Cubic LaPdAs from first principles

This crystal was derived from LaPdSb (F-43m) by replacing Sb by As.

Method
Structure relaxed by HSE06 in our DFT code. Also run on that structure: RPA@r2SCAN (VASP). Relaxed separately: r2SCAN (our DFT code) and the machine-learned potential PET-OMat-S.

Computing times, on virtual CPUs of a shared AMD EPYC server
Method | k-points | One run
HSE06 (our DFT code) | 7×7×7 | 30 s on 2 CPUs
HSE06 (VASP) | 7×7×7 | not given
r2SCAN (our DFT code) | 7×7×7 | 12 s on 1 CPU
SCAN+rVV10 (VASP) | 7×7×7 | not given
B1WC (VASP) | 4×4×4 | not given
RPA@r2SCAN (VASP) | n/a | not given
PET-OMat-S | n/a | under 1 s on 1 CPU
One run is the wall time to compute the 3-atom cell from scratch, at fixed geometry with those k-points, plus any analysis of its bands, orbitals and charges, which differs between methods. The RPA's time for a cell covers about twenty starts of its program, on the primitive cell and several k-meshes, which count as one run.

The RPA's numerical error is about 5 meV per atom in a crystal with a clear gap and 15 in one without, or at times three times that, so it doesn't resolve smaller differences.

Structure
The crystal is cubic (F-43m). Its primitive cell in POSCAR format:
LaPdAs
1.0
0 3.2947 3.2947
3.2947 0 3.2947
3.2947 3.2947 0
Pd As La
1 1 1
Direct
0.75 0.75 0.75
0.5 0.5 0.5
0 0 0

Properties
Property | Method and value
Band gap (eV) | HSE06 gives 0.94, r2SCAN gives 0.72
Formation energy (eV/atom) | HSE06 gives −1.326, r2SCAN gives −1.218, RPA@r2SCAN gives −1.137, PET-OMat-S gives −1.082
Volume per atom (Å³) | HSE06 gives 23.84, r2SCAN gives 23.99, PET-OMat-S gives 24.33
Bulk modulus (GPa) | PET-OMat-S gives 86
Harmonic-mean electron mass (m_e) | r2SCAN gives 0.496
Harmonic-mean hole mass (m_e) | r2SCAN gives 0.18
Shear modulus (GPa) | PET-OMat-S gives 27
Debye temperature from elasticity (K) | PET-OMat-S gives 221

In HSE06 the gap is indirect. The hybrid B1WC in the program VASP disagrees on the band gap, giving 1.19 eV. rSCAN in the program GPAW has no result, as it didn't converge within the allowed steps.

Stability
At 0 K, PBEsol in our DFT code finds no imaginary vibration at the zone centre.